Sc2Ti2Ge2N (I4/mmm)

The starting structure is a calculated one from the Alexandria database (agm004539727).

Our DFT code relaxed the cell in r2SCAN, with our DFT code's soft PAW datasets, plane waves to 500 eV, Gaussian smearing of 0.1 eV. That geometry also served for the hybrid HSE06 (our DFT code). A copy was also relaxed with PBEsol (our DFT code) and the machine-learned potential PET-MAD-S 1.6.

Computing times, on virtual CPUs of a shared AMD EPYC server
Method | k-points | One run
r2SCAN (our DFT code) | 10×10×10 | 60 s on 1 CPU
r2SCAN (VASP) | 10×10×10 | not given
PBEsol (our DFT code) | 10×10×10 | 45 s on 1 CPU
r2SCAN+SOC (our DFT code) | 10×10×10 | 88 s on 2 CPUs
HSE06 (our DFT code) | 10×10×10 | 94 s on 16 CPUs
PET-MAD-S 1.6 | n/a | under 1 s on 1 CPU
One run is the wall time to compute the 7-atom cell from scratch, at fixed geometry with those k-points, plus any analysis of its bands, orbitals and charges, which differs between methods.

HSE06 tends to make a metal's bands too wide and its moments too large, so a GGA is often nearer to measurement. The density of states is a broadened average over interpolated bands, and can be 20% or more from the value at the Fermi level itself.

Property | Method and value
Formation energy (eV/atom) | r2SCAN gives −1.198, PBEsol gives −1.183, PET-MAD-S 1.6 gives −1.225
Volume per atom (Å³) | r2SCAN gives 16.43, PBEsol gives 16.04, PET-MAD-S 1.6 gives 16.47
Bulk modulus (GPa) | PBEsol gives 128, PET-MAD-S 1.6 gives 112
Density of states at E_F (states/eV per atom) | r2SCAN gives 0.77, HSE06 gives 0.60, PBEsol gives 0.75
Shear modulus (GPa) | PBEsol gives 70, PET-MAD-S 1.6 gives 56
Debye temperature from elasticity (K) | PBEsol gives 485, PET-MAD-S 1.6 gives 438
Highest phonon at Γ (cm⁻¹) | PBEsol gives 692, PET-MAD-S 1.6 gives 677

It has no band gap in r2SCAN, and the states at the Fermi level are mainly Ti d and Sc d. It has none in HSE06 either.

At 0 K, PBEsol finds no imaginary vibration at the zone centre.

The crystal is tetragonal (I4/mmm). Its primitive cell in POSCAR format:
Sc2Ti2Ge2N
1.0
-4.0216 0 0
0 4.0216 0
2.0108 -2.0108 -7.1097
N Sc Ti Ge
1 2 2 2
Direct
0 0 0
0.8366 0.8366 0.6733
0.1634 0.1634 0.3267
0 0.5 0
0.5 0 0
0.6369 0.6369 0.2737
0.3631 0.3631 0.7263